MgCu2SiO4 (P-3m1)

The starting structure is that of CuAlO2 (P6_3/mmc), with Al replaced by equal parts of Mg and Si in one ordered arrangement.

Method
The geometry is from PBE (VASP, 520 eV cutoff) under symmetry constraints. Values from the machine-learned potential MACE-MPA-0 follow a separate relaxation.

Computing times, on virtual CPUs of a shared server
Method | k-points | One run
PBE (VASP) | 13×13×3 | 1.7 min on 1 CPU
r2SCAN (VASP) | 13×13×3 | 8.3 min on 2 CPUs
MACE-MPA-0 | n/a | under 1 s on 1 CPU
One run is the wall time to compute the 8-atom cell from scratch, at fixed geometry with those k-points, plus any analysis of its bands, orbitals and charges, which differs between methods.

A machine-learned potential finds that this structure, once disturbed, distorts and gains at least 168 meV per atom. The density of states is a broadened average over interpolated bands, and can be 20% or more from the value at the Fermi level itself. The orbitals' densities at the program's own Fermi level add up to more than the PBE density of states. Two such values in three are over 10% too low, and some by half.

Structure
The crystal is trigonal (P-3m1). Its primitive cell in POSCAR format:
MgCu2SiO4
1.0
2.9564 0 0
-1.4782 2.5604 0
0 0 11.6607
O Mg Si Cu
4 1 1 2
Direct
0.3333 0.6667 0.4045
0.6667 0.3333 0.9243
0.3333 0.6667 0.0757
0.6667 0.3333 0.5955
0 0 0.5
0 0 0
0.6667 0.3333 0.7475
0.3333 0.6667 0.2525

Properties
Method | Formation energy (eV/atom) | Volume per atom (Å³) | Bulk modulus (GPa) | Density of states at E_F (states/eV per atom)
PBE | −1.331 | 11.03 | n/a | 0.36
MACE-MPA-0 | −1.522 | 10.88 | 137 | n/a

It has no band gap in PBE, and the states at the Fermi level are mainly O p and Cu d.

Stability
At 0 K, MACE-MPA-0 finds no imaginary vibration in a supercell of 32 atoms.